Relaxed structures: ZrTiSi4

In ZrTiSi4, one Si atom in 20 (site 4 of 4) was replaced by Al, Ni or Ge. All runs used one cell of 30 atoms, in which the atoms and the lattice relaxed.

Al substituting for Si (site 4 of 4) in ZrTiSi4 (Amm2), 1 in 20, relaxed in r2SCAN:
30
Lattice="3.6187 7.2438 0 -7.2401 3.6233 0 3.6201 -1.8116 7.1127" pbc="T T T"
Si -3.615 1.818 0.895
Si -0.006 1.805 0.895
Si -0.001 5.433 0.879
Si -3.611 5.461 0.94
Si -3.63 9.029 0.94
Ti 1.762 3.622 1.432
Ti -1.764 7.244 1.432
Ti -5.43 3.623 1.462
Ti -1.812 3.621 1.462
Ti 1.81 7.245 1.462
Si -1.81 1.811 3.449
Al 3.619 3.622 3.438
Si 0.003 0.002 3.457
Si 1.799 1.801 3.452
Si -3.623 3.62 3.457
Si -0.007 3.625 3.455
Si -1.801 5.422 3.452
Si 1.8 5.444 3.452
Si 0.005 7.242 3.455
Si -1.8 9.066 3.452
Zr -3.615 1.815 5.604
Zr -0.006 1.808 5.604
Zr 3.623 1.777 5.634
Zr -0.001 5.433 5.611
Zr 3.616 5.467 5.634
Si 1.811 3.62 6.435
Si 5.428 3.624 6.435
Si 1.81 0 6.458
Si -1.794 3.615 6.477
Si 1.792 7.252 6.477

Ni substituting for Si (site 4 of 4) in ZrTiSi4 (Amm2), 1 in 20, relaxed in r2SCAN:
30
Lattice="3.6174 7.1988 0 -7.236 3.6 0 3.618 -1.8 7.0668" pbc="T T T"
Si -3.599 1.824 0.875
Si -0.02 1.776 0.875
Si 0 5.399 0.856
Si -3.617 5.489 1.107
Si -3.62 8.91 1.107
Ti -1.82 3.602 1.437
Ti 1.695 3.599 1.398
Ti -1.696 7.2 1.398
Ti 1.82 7.197 1.437
Ti -5.427 3.6 1.452
Ni 3.618 3.599 3.116
Si 0.03 0.011 3.428
Si -1.809 1.8 3.43
Si 1.88 1.902 3.435
Si -3.648 3.589 3.428
Si -0.046 3.63 3.418
Si 1.898 5.313 3.436
Si -1.899 5.485 3.436
Si 0.045 7.169 3.418
Si -1.881 8.896 3.435
Zr -3.604 1.807 5.574
Zr -0.014 1.793 5.574
Zr 3.615 1.791 5.591
Zr 0 5.399 5.577
Zr 3.62 5.407 5.591
Si 1.809 0 6.38
Si 1.77 3.6 6.426
Si 5.465 3.598 6.426
Si -1.768 3.607 6.472
Si 1.768 7.192 6.472

Ni substituting for Si (site 4 of 4) in ZrTiSi4 (Amm2), 1 in 20, relaxed in PBEsol:
30
Lattice="3.6083 7.1657 0 -7.217 3.583 0 3.6085 -1.7915 6.9673" pbc="T T T"
Si -3.588 1.814 0.889
Si -0.02 1.769 0.889
Si 0 5.374 0.872
Si -3.608 5.463 1.087
Si -3.61 8.868 1.087
Ti -5.413 3.583 1.419
Ti -1.816 3.588 1.407
Ti 1.695 3.582 1.369
Ti -1.695 7.166 1.369
Ti 1.816 7.16 1.407
Ni 3.608 3.583 3.101
Si 0.032 0.011 3.384
Si -1.804 1.791 3.389
Si 1.874 1.9 3.397
Si -3.641 3.572 3.384
Si -0.049 3.616 3.374
Si 1.896 5.281 3.399
Si -1.896 5.467 3.399
Si 0.049 7.133 3.374
Si -1.874 8.849 3.397
Zr -3.595 1.797 5.507
Zr -0.014 1.786 5.507
Zr 3.605 1.785 5.524
Zr 0 5.374 5.511
Zr 3.612 5.38 5.524
Si 1.804 0 6.262
Si -1.772 3.59 6.343
Si 1.773 3.583 6.297
Si 5.444 3.582 6.297
Si 1.772 7.159 6.343

Ge substituting for Si (site 4 of 4) in ZrTiSi4 (Amm2), 1 in 20, relaxed in r2SCAN:
30
Lattice="3.6152 7.2269 0 -7.2297 3.6131 0 3.6148 -1.8066 7.1513" pbc="T T T"
Si -3.615 1.809 0.909
Si 0 1.804 0.909
Si -3.612 5.418 0.896
Si 0 5.42 0.905
Si -3.617 9.036 0.896
Ti -5.422 3.613 1.478
Ti -1.805 3.612 1.479
Ti 1.797 3.612 1.47
Ti -1.797 7.228 1.47
Ti 1.805 7.228 1.479
Si -1.807 1.807 3.471
Si 1.785 1.775 3.471
Si -3.607 3.621 3.475
Si 0.01 3.606 3.474
Ge 3.615 3.614 3.489
Si -1.779 5.393 3.469
Si 1.779 5.447 3.469
Si -0.009 7.234 3.474
Si 3.607 7.22 3.475
Si -1.784 9.065 3.471
Zr -3.615 1.808 5.624
Zr 0.001 1.806 5.624
Zr 3.616 1.795 5.634
Zr 0 5.42 5.624
Zr 3.614 5.432 5.634
Si 1.807 0 6.505
Si -1.808 3.61 6.5
Si 1.811 3.613 6.498
Si 5.419 3.614 6.498
Si 1.809 7.23 6.5

Ge substituting for Si (site 4 of 4) in ZrTiSi4 (Amm2), 1 in 20, relaxed in PBEsol:
30
Lattice="3.6083 7.2014 0 -7.216 3.6004 0 3.608 -1.8002 7.0257" pbc="T T T"
Si -3.608 1.803 0.915
Si 0 1.798 0.915
Si -3.606 5.398 0.902
Si 0 5.401 0.912
Si -3.61 9.004 0.902
Ti -5.412 3.6 1.438
Ti -1.801 3.599 1.439
Ti 1.795 3.599 1.431
Ti -1.794 7.203 1.431
Ti 1.802 7.202 1.439
Si -1.804 1.8 3.417
Si 1.783 1.769 3.416
Si -3.599 3.608 3.418
Si 0.011 3.592 3.417
Ge 3.608 3.601 3.431
Si -1.776 5.375 3.414
Si 1.776 5.427 3.414
Si -0.01 7.21 3.417
Si 3.6 7.194 3.418
Si -1.782 9.033 3.416
Zr -3.609 1.801 5.541
Zr 0.001 1.799 5.541
Zr 3.609 1.79 5.55
Zr 0 5.401 5.542
Zr 3.607 5.412 5.55
Si 1.804 0 6.356
Si -1.804 3.598 6.352
Si 1.808 3.6 6.35
Si 5.409 3.602 6.35
Si 1.805 7.204 6.352
